Relaxed structures: TiNbAl6

The amount of Sn in TiNbAl6 was varied, by putting it in place of one Al atom (site 2 of 3) in cells of 48, 32 and 8 atoms. In each cell the atoms and the lattice relaxed.

Sn substituting for Al (site 2 of 3) in TiNbAl6 (Cmmm), 2.78% Sn, relaxed in PBE:
48
Lattice="-0.0025 -8.6545 0 -8.1949 4.3249 0 0 0 -10.9135" pbc="T T T"
Ti -2.733 -4.328 -10.909
Al -4.027 -6.486 -9.554
Al -1.358 -6.492 -9.553
Al -6.831 -2.166 -9.555
Al -4.109 -2.164 -9.553
Al -1.44 -2.17 -9.554
Sn -6.83 2.162 -9.582
Al -0.021 -8.573 -8.155
Nb -5.46 -4.317 -8.177
Al -2.733 -4.328 -8.179
Nb -0.006 -4.339 -8.177
Al -5.446 -0.083 -8.155
Nb -2.732 -0.001 -8.189
Al -1.379 -6.485 -6.802
Al -6.831 -2.166 -6.797
Al -4.087 -2.171 -6.802
Al -1.359 -2.161 -6.814
Al -6.83 2.162 -6.756
Al -4.105 2.159 -6.814
Al -5.462 -4.322 -5.453
Ti -2.733 -4.328 -5.455
Al -0.004 -4.334 -5.453
Ti -5.466 -0.001 -5.453
Al -2.732 -0.001 -5.456
Ti -8.193 4.324 -5.453
Al -1.369 -6.491 -4.099
Al -6.831 -2.166 -4.098
Al -4.097 -2.165 -4.099
Al -1.368 -2.164 -4.098
Al -6.83 2.162 -4.108
Al -4.097 2.162 -4.098
Al -0.005 -8.647 -2.731
Nb -5.467 -4.33 -2.73
Al -2.733 -4.328 -2.729
Nb -8.195 -0.002 -2.73
Al -5.461 -0.009 -2.731
Nb -2.732 -0.001 -2.73
Al -1.381 -6.502 -1.366
Al -6.831 -2.166 -1.374
Al -4.086 -2.154 -1.366
Al -1.36 -2.167 -1.355
Al -6.83 2.162 -1.442
Al -4.104 2.166 -1.355
Ti -0.006 -8.641 -0.005
Al -0.028 -4.424 -0.022
Al -5.438 -4.232 -0.022
Ti -5.46 -0.015 -0.005
Al -2.732 -0.001 -0.005

Sn substituting for Al (site 2 of 3) in TiNbAl6 (Cmmm), 4.17% Sn, relaxed in PBE:
32
Lattice="-5.4704 -0.0025 -5.4646 5.4704 0.0025 -5.4646 5.4664 -8.6659 0" pbc="T T T"
Al 4.1 -6.499 -9.582
Sn 1.367 -2.166 -9.595
Al 5.45 -8.584 -8.172
Al 2.75 -4.415 -8.172
Al 1.349 -6.499 -6.823
Al 4.1 -6.499 -6.824
Al 6.85 -6.5 -6.823
Al -1.367 -2.162 -6.822
Al 1.367 -2.166 -6.766
Al 4.1 -2.171 -6.822
Ti 5.473 -8.664 -5.459
Al 8.206 -8.652 -5.466
Al 2.758 -8.571 -5.483
Al 5.441 -4.428 -5.483
Al -0.007 -4.346 -5.466
Ti 2.726 -4.335 -5.459
Al 1.363 -6.493 -4.104
Al 4.1 -6.499 -4.088
Al 6.837 -6.506 -4.104
Al -1.298 -2.161 -4.101
Al 1.367 -2.166 -4.114
Al 4.031 -2.171 -4.101
Nb 2.738 -8.657 -2.725
Al 5.466 -8.65 -2.728
Nb 0 -4.333 -2.735
Al 2.734 -4.348 -2.728
Nb 5.461 -4.342 -2.725
Nb 2.734 0 -2.735
Al 4.1 -6.499 -1.356
Al 1.367 -2.166 -1.443
Ti 5.462 -8.655 -0.004
Ti 2.738 -4.344 -0.004

Sn substituting for Al (site 2 of 3) in TiNbAl6 (Cmmm), 16.7% Sn, relaxed in PBE:
8
Lattice="2.7637 -4.3629 0 2.7861 4.3771 0 0 0 5.5559" pbc="T T T"
Ti 0 0 0.007
Sn 1.382 -2.181 1.359
Al 1.393 2.189 1.389
Nb 2.775 0.007 2.781
Al 0 0 2.852
Al 1.382 -2.181 4.156
Al 1.393 2.189 4.177
Al 2.775 0.007 5.503
